Trigonal Pt2AuTe3 from first principles

The starting structure is a calculated one from the Alexandria database (agm003434798).

Method
The geometry is from r2SCAN (our DFT code, 500 eV cutoff) under symmetry constraints. Single-point runs followed with the hybrid HSE06 (our DFT code). Values from PBEsol (our DFT code) and the machine-learned potential PET-MAD-S 1.6 follow a separate relaxation.

Computing times, on virtual CPUs of a shared AMD EPYC server
Method | k-points | One run
r2SCAN (our DFT code) | 5×5×7 | 90 s on 1 CPU
r2SCAN (VASP) | 5×5×7 | not given
PBEsol (our DFT code) | 5×5×7 | 53 s on 1 CPU
r2SCAN+SOC (our DFT code) | 5×5×7 | 56 s on 4 CPUs
HSE06 (our DFT code) | 5×5×7 | 61 s on 12 CPUs
PET-MAD-S 1.6 | n/a | under 1 s on 1 CPU
One run is the wall time to compute the 12-atom cell from scratch, at fixed geometry with those k-points, plus any analysis of its bands, orbitals and charges, which differs between methods.

HSE06 tends to make a metal's bands too wide and its moments too large, so a GGA is often nearer to measurement. The density of states is a broadened average over interpolated bands, and can be 20% or more from the value at the Fermi level itself.

Structure
data_Pt2AuTe3
_symmetry_space_group_name_H-M 'P-3m1'
_symmetry_Int_Tables_number 164
_cell_length_a 7.926
_cell_length_b 7.926
_cell_length_c 5.228
_cell_angle_alpha 90
_cell_angle_beta 90
_cell_angle_gamma 120
loop_
_atom_site_label
_atom_site_fract_x
_atom_site_fract_y
_atom_site_fract_z
Te1 0.1751 0.3501 0.2579
Pt1 0 0 0
Pt2 0 0.5 0
Au1 0.6667 0.3333 0.3256

Properties
Property | Method and value
Formation energy (eV/atom) | r2SCAN gives −0.288, PBEsol gives −0.246, PET-MAD-S 1.6 gives −0.283
Volume per atom (Å³) | r2SCAN gives 23.70, PBEsol gives 22.68, PET-MAD-S 1.6 gives 23.71
Bulk modulus (GPa) | PBEsol gives 80
Density of states within 0.4 eV of E_F (states/eV per atom) | r2SCAN gives 0.38, HSE06 gives 0.31, PBEsol gives 0.40
Shear modulus (GPa) | PBEsol gives 24
Debye temperature from elasticity (K) | PBEsol gives 170
Highest phonon at Γ (cm⁻¹) | PBEsol gives 199, PET-MAD-S 1.6 gives 183

It has no band gap in r2SCAN, and the states at the Fermi level are mainly Te p and Pt d. It has none in HSE06 either.

Stability
At 0 K, PBEsol finds no imaginary vibration at the zone centre, though PET-MAD-S 1.6 finds almost no stiffness against one strain.